Relaxed structures: SnPbCl2I2

In SnPbCl2I2, every Sn atom was replaced by Ca, Ge or Sr. Each began in the structure of SnPbCl2I2, and the atoms and the lattice relaxed within its symmetry.

SnPbCl2I2 (P-1), relaxed in rVV10 (our DFT code):
{"group": "P-1", "cell": {"a": 6.314, "b": 9.009, "c": 9.302, "alpha": 104.17, "beta": 109.83, "gamma": 110.09}, "sites": [["Cl", "2i", 0.0981, 0.3538, 0.5694], ["Cl", "2i", 0.4122, 0.1523, 0.4214], ["I", "2i", 0.1728, 0.3893, 0.1641], ["I", "2i", 0.3241, 0.1078, 0.8297], ["Pb", "2i", 0.1991, 0.7719, 0.2548], ["Sn", "2i", 0.2822, 0.7302, 0.7331]]}

CaPbCl2I2 (P-1), relaxed in r2SCAN+rVV10 (our DFT code):
{"group": "P-1", "cell": {"a": 7.016, "b": 8.688, "c": 8.761, "alpha": 61.07, "beta": 67.68, "gamma": 86.56}, "sites": [["Ca", "2i", 0.4863, 0.2371, 0.9952], ["Cl", "2i", 0.2798, 0.3702, 0.7639], ["Cl", "2i", 0.2809, 0.8972, 0.2284], ["I", "2i", 0.2148, 0.8878, 0.7866], ["I", "2i", 0.2235, 0.3836, 0.2699], ["Pb", "2i", 0.4804, 0.7449, 0.5054]]}

SrPbCl2I2 (P-1), relaxed in r2SCAN+rVV10 (our DFT code):
{"group": "P-1", "cell": {"a": 6.224, "b": 9.072, "c": 9.164, "alpha": 61.8, "beta": 71.98, "gamma": 72.57}, "sites": [["Cl", "2i", 0.0063, 0.6453, 0.583], ["Cl", "2i", 0.4808, 0.8567, 0.4207], ["I", "2i", 0.0031, 0.8862, 0.8392], ["I", "2i", 0.4998, 0.6078, 0.1672], ["Pb", "2i", 0.4387, 0.2266, 0.2597], ["Sr", "2i", 0.082, 0.2805, 0.7389]]}

SrPbCl2I2 (P-1), relaxed in vdW-DF-C09 (SIESTA):
{"group": "P-1", "cell": {"a": 6.157, "b": 8.939, "c": 8.998, "alpha": 61.4, "beta": 71.41, "gamma": 72.12}, "sites": [["Cl", "2i", 0.0168, 0.6487, 0.5811], ["Cl", "2i", 0.4719, 0.8527, 0.4233], ["I", "2i", 0.0014, 0.1126, 0.1633], ["I", "2i", 0.497, 0.607, 0.1737], ["Pb", "2i", 0.433, 0.2246, 0.2523], ["Sr", "2i", 0.0845, 0.2803, 0.738]]}

PbGeCl2I2 (P-1), held on the lattice of SnPbCl2I2, relaxed in rVV10 (our DFT code):
{"group": "P-1", "cell": {"a": 6.308, "b": 9.004, "c": 9.298, "alpha": 61.47, "beta": 70.25, "gamma": 70.0}, "sites": [["Cl", "2i", 0.0374, 0.6471, 0.5641], ["Cl", "2i", 0.4768, 0.1597, 0.5879], ["Ge", "2i", 0.046, 0.2559, 0.7058], ["I", "2i", 0.0095, 0.0984, 0.1707], ["I", "2i", 0.4916, 0.3905, 0.8371], ["Pb", "2i", 0.4493, 0.2362, 0.2447]]}

PbGeCl2I2 (P-1), held on the lattice of SnPbCl2I2, relaxed in r2SCAN+rVV10 (our DFT code):
{"group": "P-1", "cell": {"a": 6.278, "b": 8.899, "c": 9.258, "alpha": 61.93, "beta": 70.81, "gamma": 69.5}, "sites": [["Cl", "2i", 0.2577, 0.1546, 0.5539], ["Cl", "2i", 0.2802, 0.6619, 0.5811], ["Ge", "2i", 0.485, 0.7498, 0.7], ["I", "2i", 0.2165, 0.1038, 0.159], ["I", "2i", 0.2289, 0.5945, 0.1789], ["Pb", "2i", 0.4296, 0.2557, 0.7623]]}
